Relaxed structures: In4Te2SeS

Biaxial strain was applied to In4Te2SeS in the (0001) plane. Positive strain is tensile. The atoms and the rest of the lattice relaxed, so that the only stress is the imposed one.

In4Te2SeS (P3m1), -1.5% biaxial strain in the (0001) plane, relaxed in PBE+D3(BJ) (GPAW):
{"group": "P3m1", "cell": {"a": 4.07, "c": 17.01}, "sites": [["In", "1a", 0, 0, 0.655], ["In", "1a", 0, 0, 0.8182], ["In", "1c", "2/3", "1/3", 0.1844], ["In", "1c", "2/3", "1/3", 0.3479], ["S", "1a", 0, 0, 0.4104], ["Se", "1c", "2/3", "1/3", 0.5813], ["Te", "1a", 0, 0, 0.0946], ["Te", "1c", "2/3", "1/3", 0.9081]]}

In4Te2SeS (P3m1), -0.75% biaxial strain in the (0001) plane, relaxed in PBE+D3(BJ) (GPAW):
{"group": "P3m1", "cell": {"a": 4.101, "c": 16.922}, "sites": [["In", "1a", 0, 0, 0.6542], ["In", "1a", 0, 0, 0.8183], ["In", "1c", "2/3", "1/3", 0.1844], ["In", "1c", "2/3", "1/3", 0.3489], ["S", "1a", 0, 0, 0.4103], ["Se", "1c", "2/3", "1/3", 0.5812], ["Te", "1a", 0, 0, 0.0951], ["Te", "1c", "2/3", "1/3", 0.9077]]}

In4Te2SeS (P3m1), +0.75% biaxial strain in the (0001) plane, relaxed in PBE+D3(BJ) (GPAW):
{"group": "P3m1", "cell": {"a": 4.163, "c": 16.731}, "sites": [["In", "1a", 0, 0, 0.6522], ["In", "1a", 0, 0, 0.8185], ["In", "1c", "2/3", "1/3", 0.1843], ["In", "1c", "2/3", "1/3", 0.351], ["S", "1a", 0, 0, 0.4104], ["Se", "1c", "2/3", "1/3", 0.5806], ["Te", "1a", 0, 0, 0.0961], ["Te", "1c", "2/3", "1/3", 0.9068]]}

In4Te2SeS (P3m1), +1.5% biaxial strain in the (0001) plane, relaxed in PBE+D3(BJ) (GPAW):
{"group": "P3m1", "cell": {"a": 4.194, "c": 16.625}, "sites": [["In", "1a", 0, 0, 0.6511], ["In", "1a", 0, 0, 0.8185], ["In", "1c", "2/3", "1/3", 0.1844], ["In", "1c", "2/3", "1/3", 0.3523], ["S", "1a", 0, 0, 0.4105], ["Se", "1c", "2/3", "1/3", 0.5802], ["Te", "1a", 0, 0, 0.0966], ["Te", "1c", "2/3", "1/3", 0.9064]]}

In4Te2SeS (P3m1), +1.5% biaxial strain in the (0001) plane, other dimensions held, relaxed in PBE+D3(BJ) (GPAW):
{"group": "P3m1", "cell": {"a": 4.194, "c": 16.826}, "sites": [["In", "1a", 0, 0, 0.6523], ["In", "1a", 0, 0, 0.8181], ["In", "1c", "2/3", "1/3", 0.1847], ["In", "1c", "2/3", "1/3", 0.351], ["S", "1a", 0, 0, 0.4091], ["Se", "1c", "2/3", "1/3", 0.5818], ["Te", "1a", 0, 0, 0.0977], ["Te", "1c", "2/3", "1/3", 0.9052]]}
